Computed properties of HfAsBi (P4/nmm)

HfAsBi was modelled from HfAsP (P4/nmm) by replacing P by Bi.

How was it computed?
r2SCAN: meta-GGA DFT (our DFT code), gave the structure
HSE06: hybrid DFT (our DFT code), relaxed for itself
PBEsol: plane-wave DFT (our DFT code), relaxed for itself
RPA@r2SCAN: random-phase approximation (VASP), at the r2SCAN geometry

Computing times, on virtual CPUs of a shared AMD EPYC server
Method | k-points | One run
r2SCAN (our DFT code) | 10×10×5 | 75 s on 1 CPU
r2SCAN (VASP) | 10×10×5 | not given
PBEsol (our DFT code) | 10×10×5 | 33 s on 1 CPU
TPSS (VASP) | 10×10×5 | not given
TM (VASP) | 10×10×5 | not given
HSE06 (our DFT code) | 8×8×4 | 48 s on 6 CPUs
RPA@r2SCAN (VASP) | n/a | not given
One run is the wall time to compute the 6-atom cell from scratch, at fixed geometry with those k-points, plus any analysis of its bands, orbitals and charges, which differs between methods. The RPA's time for a cell covers about twenty starts of its program, on the primitive cell and several k-meshes, which count as one run.

r2SCAN: This metal's phonons change too much with the k-mesh or smearing to give. The RPA's numerical error is about 5 meV per atom in a crystal with a clear gap and 15 in one without, or at times three times that, so it doesn't resolve smaller differences. HSE06 tends to make a metal's bands too wide and its moments too large, so a GGA is often nearer to measurement. The density of states is a broadened average over interpolated bands, and can be 20% or more from the value at the Fermi level itself.

Where are the atoms?
The crystal is tetragonal (P4/nmm). Its primitive cell in extended XYZ format, in Å:
6
Lattice="4.1159 0 0 0 4.1159 0 0 0 8.4647" pbc="T T T"
Bi 0 0 0
Bi 2.058 2.058 0
As 2.058 0 5.282
As 0 2.058 3.182
Hf 2.058 0 2.605
Hf 0 2.058 5.86

What is known of its stability?
At 0 K, HSE06 finds no imaginary vibration at the zone centre, though the machine-learned potential PET-MAD-S 1.6 finds it unstable, with imaginary vibration in a supercell of 24 atoms (down to 27i cm⁻¹).

What does the calculation predict?
Method | Formation energy (eV/atom) | Volume per atom (Å³) | Density of states at E_F (states/eV per atom)
r2SCAN | −0.261 | 23.90 | 0.20
HSE06 | −0.303 | 23.73 | 0.12
PBEsol | −0.228 | 23.21 | 0.27
RPA@r2SCAN | −0.251 | n/a | n/a

It has no band gap in r2SCAN, and the states at the Fermi level are mainly Bi p and Hf d. It has none in HSE06 either.